Relaxed structures: Sr2GeO4

In Sr2GeO4, one Ge atom in 4 was replaced by Si, Ga or In. All runs used one cell of 28 atoms, in which the atoms and the lattice relaxed.

Sr2GeO4 (Fddd), relaxed in vdW-DF2 (VASP):
{"group": "Fddd", "origin": 2, "cell": {"a": 6.742, "b": 10.756, "c": 13.294}, "sites": [["Ge", "8b", 0.125, 0.125, 0.625], ["O", "32h", 0.034, 0.2679, 0.944], ["Sr", "16f", 0.125, 0.3109, 0.125]]}

Sr2GeO4 (Fddd), relaxed in r2SCAN+rVV10 (our DFT code):
{"group": "Fddd", "origin": 2, "cell": {"a": 6.55, "b": 10.403, "c": 13.015}, "sites": [["Ge", "8b", 0.125, 0.125, 0.625], ["O", "32h", 0.0329, 0.2684, 0.9444], ["Sr", "16f", 0.125, 0.3102, 0.125]]}

Si substituting for Ge in Sr2GeO4 (Fddd), 1 in 4, relaxed in r2SCAN (our DFT code):
{"group": "C222", "cell": {"a": 10.395, "b": 13.026, "c": 6.535}, "sites": [["Ge", "2d", 0, 0, 0.5], ["Ge", "4k", 0.25, 0.25, 0.2526], ["O", "8l", 0.0973, 0.4333, 0.8518], ["O", "8l", 0.1075, 0.0694, 0.6577], ["O", "8l", 0.1433, 0.3191, 0.411], ["O", "8l", 0.1444, 0.1802, 0.0935], ["Si", "2b", 0, 0.5, 0], ["Sr", "4e", 0.1896, 0, 0], ["Sr", "4f", 0.1829, 0.5, 0.5], ["Sr", "8l", 0.0642, 0.2512, 0.7523]]}

Si substituting for Ge in Sr2GeO4 (Fddd), 1 in 4, relaxed in PBEsol (our DFT code):
{"group": "C222", "cell": {"a": 10.363, "b": 12.94, "c": 6.514}, "sites": [["Ge", "2d", 0, 0, 0.5], ["Ge", "4k", 0.25, 0.25, 0.2525], ["O", "8l", 0.0985, 0.4329, 0.8506], ["O", "8l", 0.1089, 0.0697, 0.6589], ["O", "8l", 0.1419, 0.3194, 0.4122], ["O", "8l", 0.143, 0.1799, 0.0922], ["Si", "2b", 0, 0.5, 0], ["Sr", "4e", 0.1904, 0, 0], ["Sr", "4f", 0.1835, 0.5, 0.5], ["Sr", "8l", 0.0637, 0.2511, 0.7523]]}

Si substituting for Ge in Sr2GeO4 (Fddd), 1 in 4, relaxed in vdW-DF2 (VASP):
{"group": "C222", "cell": {"a": 10.677, "b": 13.268, "c": 6.693}, "sites": [["Ge", "2d", 0, 0, 0.5], ["Ge", "4k", 0.25, 0.25, 0.2528], ["O", "8l", 0.0965, 0.4337, 0.8524], ["O", "8l", 0.1087, 0.0693, 0.6591], ["O", "8l", 0.1424, 0.319, 0.4126], ["O", "8l", 0.1435, 0.1803, 0.0922], ["Si", "2b", 0, 0.5, 0], ["Sr", "4e", 0.19, 0, 0], ["Sr", "4f", 0.1822, 0.5, 0.5], ["Sr", "8l", 0.0643, 0.2514, 0.7526]]}

Si substituting for Ge in Sr2GeO4 (Fddd), 1 in 4, relaxed in r2SCAN+rVV10 (our DFT code):
{"group": "C222", "cell": {"a": 10.334, "b": 12.992, "c": 6.51}, "sites": [["Ge", "2d", 0, 0, 0.5], ["Ge", "4k", 0.25, 0.25, 0.2526], ["O", "8l", 0.0978, 0.4331, 0.8514], ["O", "8l", 0.108, 0.0697, 0.6579], ["O", "8l", 0.1428, 0.3193, 0.4111], ["O", "8l", 0.1439, 0.18, 0.0933], ["Si", "2b", 0, 0.5, 0], ["Sr", "4e", 0.1889, 0, 0], ["Sr", "4f", 0.1821, 0.5, 0.5], ["Sr", "8l", 0.065, 0.2512, 0.7524]]}

Si substituting for Ge in Sr2GeO4 (Fddd), 1 in 4, relaxed in HSE06 (our DFT code):
{"group": "C222", "cell": {"a": 10.427, "b": 13.002, "c": 6.54}, "sites": [["Ge", "2d", 0, 0, 0.5], ["Ge", "4k", 0.25, 0.25, 0.2527], ["O", "8l", 0.0971, 0.4333, 0.8522], ["O", "8l", 0.107, 0.0693, 0.6575], ["O", "8l", 0.1438, 0.319, 0.4108], ["O", "8l", 0.1448, 0.1804, 0.0939], ["Si", "2b", 0, 0.5, 0], ["Sr", "4e", 0.1904, 0, 0], ["Sr", "4f", 0.1839, 0.5, 0.5], ["Sr", "8l", 0.0633, 0.2512, 0.7523]]}

Ga substituting for Ge in Sr2GeO4 (Fddd), 1 in 4, spin-polarized, relaxed in r2SCAN (our DFT code):
{"group": "C222", "cell": {"a": 10.559, "b": 12.995, "c": 6.587}, "sites": [["Ga", "2b", 0, 0.5, 0], ["Ge", "2d", 0, 0, 0.5], ["Ge", "4k", 0.25, 0.25, 0.2497], ["O", "8l", 0.1045, 0.0699, 0.6571], ["O", "8l", 0.1152, 0.4315, 0.8386], ["O", "8l", 0.1432, 0.1817, 0.0932], ["O", "8l", 0.1442, 0.319, 0.4076], ["Sr", "4e", 0.1837, 0, 0], ["Sr", "4f", 0.1892, 0.5, 0.5], ["Sr", "8l", 0.0644, 0.2512, 0.7506]]}

Ga substituting for Ge in Sr2GeO4 (Fddd), 1 in 4, spin-polarized, relaxed in PBEsol (our DFT code):
{"group": "C222", "cell": {"a": 10.488, "b": 12.921, "c": 6.58}, "sites": [["Ga", "2b", 0, 0.5, 0], ["Ge", "2d", 0, 0, 0.5], ["Ge", "4k", 0.25, 0.25, 0.2492], ["O", "8l", 0.1065, 0.0698, 0.6582], ["O", "8l", 0.1146, 0.4307, 0.834], ["O", "8l", 0.1423, 0.1811, 0.0908], ["O", "8l", 0.1424, 0.3187, 0.408], ["Sr", "4e", 0.1872, 0, 0], ["Sr", "4f", 0.1875, 0.5, 0.5], ["Sr", "8l", 0.0641, 0.2515, 0.7501]]}

Ga substituting for Ge in Sr2GeO4 (Fddd), 1 in 4, spin-polarized, relaxed in vdW-DF2 (VASP):
{"group": "C222", "cell": {"a": 10.835, "b": 13.264, "c": 6.766}, "sites": [["Ga", "2b", 0, 0.5, 0], ["Ge", "2d", 0, 0, 0.5], ["Ge", "4k", 0.25, 0.25, 0.2491], ["O", "8l", 0.1057, 0.0693, 0.6587], ["O", "8l", 0.1147, 0.4311, 0.8345], ["O", "8l", 0.1427, 0.1816, 0.091], ["O", "8l", 0.1429, 0.3184, 0.408], ["Sr", "4e", 0.1852, 0, 0], ["Sr", "4f", 0.1879, 0.5, 0.5], ["Sr", "8l", 0.0646, 0.2511, 0.7502]]}

Ga substituting for Ge in Sr2GeO4 (Fddd), 1 in 4, spin-polarized, relaxed in r2SCAN+rVV10 (our DFT code):
{"group": "C222", "cell": {"a": 10.498, "b": 12.957, "c": 6.562}, "sites": [["Ga", "2b", 0, 0.5, 0], ["Ge", "2d", 0, 0, 0.5], ["Ge", "4k", 0.25, 0.25, 0.2497], ["O", "8l", 0.105, 0.0702, 0.6572], ["O", "8l", 0.1158, 0.4313, 0.8387], ["O", "8l", 0.1426, 0.1815, 0.093], ["O", "8l", 0.1436, 0.3192, 0.4078], ["Sr", "4e", 0.1829, 0, 0], ["Sr", "4f", 0.1886, 0.5, 0.5], ["Sr", "8l", 0.0649, 0.2513, 0.7507]]}

Ga substituting for Ge in Sr2GeO4 (Fddd), 1 in 4, spin-polarized, relaxed in HSE06 (our DFT code):
{"group": "C222", "cell": {"a": 10.602, "b": 12.966, "c": 6.595}, "sites": [["Ga", "2b", 0, 0.5, 0], ["Ge", "2d", 0, 0, 0.5], ["Ge", "4k", 0.25, 0.25, 0.2499], ["O", "8l", 0.1036, 0.0702, 0.6568], ["O", "8l", 0.1154, 0.4329, 0.8393], ["O", "8l", 0.1436, 0.1821, 0.0932], ["O", "8l", 0.1447, 0.3191, 0.407], ["Sr", "4e", 0.183, 0, 0], ["Sr", "4f", 0.1914, 0.5, 0.5], ["Sr", "8l", 0.0631, 0.2511, 0.7502]]}

In substituting for Ge in Sr2GeO4 (Fddd), 1 in 4, spin-polarized, relaxed in r2SCAN (our DFT code):
{"group": "C222", "cell": {"a": 10.664, "b": 12.99, "c": 6.68}, "sites": [["Ge", "2d", 0, 0, 0.5], ["Ge", "4k", 0.25, 0.25, 0.2451], ["In", "2b", 0, 0.5, 0], ["O", "8l", 0.1021, 0.0702, 0.6564], ["O", "8l", 0.1281, 0.4282, 0.8255], ["O", "8l", 0.1426, 0.1829, 0.0901], ["O", "8l", 0.1449, 0.3194, 0.4003], ["Sr", "4e", 0.1798, 0, 0], ["Sr", "4f", 0.1955, 0.5, 0.5], ["Sr", "8l", 0.0641, 0.2502, 0.7469]]}

In substituting for Ge in Sr2GeO4 (Fddd), 1 in 4, spin-polarized, relaxed in PBEsol (our DFT code):
{"group": "C222", "cell": {"a": 10.629, "b": 12.918, "c": 6.639}, "sites": [["Ge", "2d", 0, 0, 0.5], ["Ge", "4k", 0.25, 0.25, 0.2454], ["In", "2b", 0, 0.5, 0], ["O", "8l", 0.1039, 0.0703, 0.6573], ["O", "8l", 0.1295, 0.4266, 0.825], ["O", "8l", 0.1412, 0.1825, 0.0897], ["O", "8l", 0.1434, 0.3195, 0.4022], ["Sr", "4e", 0.1816, 0, 0], ["Sr", "4f", 0.1945, 0.5, 0.5], ["Sr", "8l", 0.0643, 0.2505, 0.7475]]}

In substituting for Ge in Sr2GeO4 (Fddd), 1 in 4, spin-polarized, relaxed in vdW-DF2 (VASP):
{"group": "C222", "cell": {"a": 10.967, "b": 13.253, "c": 6.835}, "sites": [["Ge", "2d", 0, 0, 0.5], ["Ge", "4k", 0.25, 0.25, 0.2454], ["In", "2b", 0, 0.5, 0], ["O", "8l", 0.1033, 0.0697, 0.6576], ["O", "8l", 0.1289, 0.427, 0.8246], ["O", "8l", 0.1416, 0.1828, 0.0898], ["O", "8l", 0.1437, 0.3189, 0.4023], ["Sr", "4e", 0.1813, 0, 0], ["Sr", "4f", 0.1942, 0.5, 0.5], ["Sr", "8l", 0.0649, 0.2503, 0.7474]]}

In substituting for Ge in Sr2GeO4 (Fddd), 1 in 4, spin-polarized, relaxed in r2SCAN+rVV10 (our DFT code):
{"group": "C222", "cell": {"a": 10.602, "b": 12.952, "c": 6.652}, "sites": [["Ge", "2d", 0, 0, 0.5], ["Ge", "4k", 0.25, 0.25, 0.2453], ["In", "2b", 0, 0.5, 0], ["O", "8l", 0.1025, 0.0703, 0.6568], ["O", "8l", 0.1289, 0.4279, 0.8259], ["O", "8l", 0.142, 0.1828, 0.09], ["O", "8l", 0.1444, 0.3196, 0.401], ["Sr", "4e", 0.1787, 0, 0], ["Sr", "4f", 0.1948, 0.5, 0.5], ["Sr", "8l", 0.0648, 0.2503, 0.7469]]}

In substituting for Ge in Sr2GeO4 (Fddd), 1 in 4, spin-polarized, relaxed in HSE06 (our DFT code):
{"group": "C222", "cell": {"a": 10.686, "b": 12.967, "c": 6.695}, "sites": [["Ge", "2d", 0, 0, 0.5], ["Ge", "4k", 0.25, 0.25, 0.2446], ["In", "2b", 0, 0.5, 0], ["O", "8l", 0.1017, 0.0701, 0.6558], ["O", "8l", 0.1269, 0.4295, 0.8249], ["O", "8l", 0.1432, 0.1829, 0.0899], ["O", "8l", 0.1453, 0.3193, 0.3993], ["Sr", "4e", 0.1806, 0, 0], ["Sr", "4f", 0.1963, 0.5, 0.5], ["Sr", "8l", 0.0627, 0.2497, 0.7466]]}
